Relaxed structures: CrPt6Sb

One point defect at a time was put into CrPt6Sb: Cr vacancy; Pt vacancy (next to 8 Pt and 4 Sb). The perfect cell has 32 atoms. Its lattice was held, and the atoms relaxed.

CrPt6Sb (P4/mmm), spin-polarized, relaxed in r2SCAN:
{"group": "P4/mmm", "cell": {"a": 3.962, "c": 8.019}, "sites": [["Cr", "1a", 0, 0, 0], ["Pt", "1c", 0.5, 0.5, 0], ["Pt", "1d", 0.5, 0.5, 0.5], ["Pt", "4i", 0, 0.5, 0.241], ["Sb", "1b", 0, 0, 0.5]]}

CrPt6Sb (P4/mmm), spin-polarized, relaxed in r2SCAN+rVV10:
{"group": "P4/mmm", "cell": {"a": 3.948, "c": 7.981}, "sites": [["Cr", "1a", 0, 0, 0], ["Pt", "1c", 0.5, 0.5, 0], ["Pt", "1d", 0.5, 0.5, 0.5], ["Pt", "4i", 0, 0.5, 0.2411], ["Sb", "1b", 0, 0, 0.5]]}

A neutral Cr vacancy in CrPt6Sb (P4/mmm), 32-atom cell, spin-polarized, relaxed in r2SCAN:
{"group": "I4/mmm", "cell": {"a": 7.924, "c": 16.037}, "sites": [["Cr", "2b", 0, 0, 0.5], ["Cr", "4c", 0, 0.5, 0], ["Pt", "8f", 0.25, 0.25, 0.25], ["Pt", "8h", 0.2459, 0.2459, 0.5], ["Pt", "16n", 0, 0.2449, 0.1151], ["Pt", "16n", 0, 0.2538, 0.3778], ["Sb", "4d", 0, 0.5, 0.25], ["Sb", "4e", 0, 0, 0.2473]]}

A neutral Cr vacancy in CrPt6Sb (P4/mmm), 32-atom cell, spin-polarized, relaxed in PBEsol:
{"group": "I4/mmm", "cell": {"a": 7.878, "c": 15.908}, "sites": [["Cr", "2b", 0, 0, 0.5], ["Cr", "4c", 0, 0.5, 0], ["Pt", "8f", 0.25, 0.25, 0.25], ["Pt", "8h", 0.2457, 0.2457, 0.5], ["Pt", "16n", 0, 0.2462, 0.1147], ["Pt", "16n", 0, 0.2529, 0.3791], ["Sb", "4d", 0, 0.5, 0.25], ["Sb", "4e", 0, 0, 0.2465]]}

A neutral Cr vacancy in CrPt6Sb (P4/mmm), 32-atom cell, spin-polarized, relaxed in r2SCAN+rVV10:
{"group": "I4/mmm", "cell": {"a": 7.896, "c": 15.961}, "sites": [["Cr", "2b", 0, 0, 0.5], ["Cr", "4c", 0, 0.5, 0], ["Pt", "8f", 0.25, 0.25, 0.25], ["Pt", "8h", 0.2461, 0.2461, 0.5], ["Pt", "16n", 0, 0.2449, 0.1152], ["Pt", "16n", 0, 0.2536, 0.3778], ["Sb", "4d", 0, 0.5, 0.25], ["Sb", "4e", 0, 0, 0.2475]]}

A neutral Pt vacancy (next to 8 Pt and 4 Sb) in CrPt6Sb (P4/mmm), 32-atom cell, spin-polarized, relaxed in r2SCAN:
{"group": "I4/mmm", "cell": {"a": 7.924, "c": 16.037}, "sites": [["Cr", "8f", 0.25, 0.25, 0.25], ["Pt", "2a", 0, 0, 0], ["Pt", "4c", 0, 0.5, 0], ["Pt", "4d", 0, 0.5, 0.25], ["Pt", "4e", 0, 0, 0.2517], ["Pt", "16n", 0, 0.2487, 0.3735], ["Pt", "16n", 0, 0.2499, 0.1294], ["Sb", "8h", 0.2416, 0.2416, 0.5]]}

A neutral Pt vacancy (next to 8 Pt and 4 Sb) in CrPt6Sb (P4/mmm), 32-atom cell, spin-polarized, relaxed in PBEsol:
{"group": "I4/mmm", "cell": {"a": 7.878, "c": 15.908}, "sites": [["Cr", "8f", 0.25, 0.25, 0.25], ["Pt", "2a", 0, 0, 0], ["Pt", "4c", 0, 0.5, 0], ["Pt", "4d", 0, 0.5, 0.25], ["Pt", "4e", 0, 0, 0.2513], ["Pt", "16n", 0, 0.2491, 0.3715], ["Pt", "16n", 0, 0.2497, 0.1304], ["Sb", "8h", 0.2404, 0.2404, 0.5]]}

A neutral Pt vacancy (next to 8 Pt and 4 Sb) in CrPt6Sb (P4/mmm), 32-atom cell, spin-polarized, relaxed in r2SCAN+rVV10:
{"group": "I4/mmm", "cell": {"a": 7.896, "c": 15.961}, "sites": [["Cr", "8f", 0.25, 0.25, 0.25], ["Pt", "2a", 0, 0, 0], ["Pt", "4c", 0, 0.5, 0], ["Pt", "4d", 0, 0.5, 0.25], ["Pt", "4e", 0, 0, 0.2515], ["Pt", "16n", 0, 0.2485, 0.3734], ["Pt", "16n", 0, 0.25, 0.1292], ["Sb", "8h", 0.2412, 0.2412, 0.5]]}
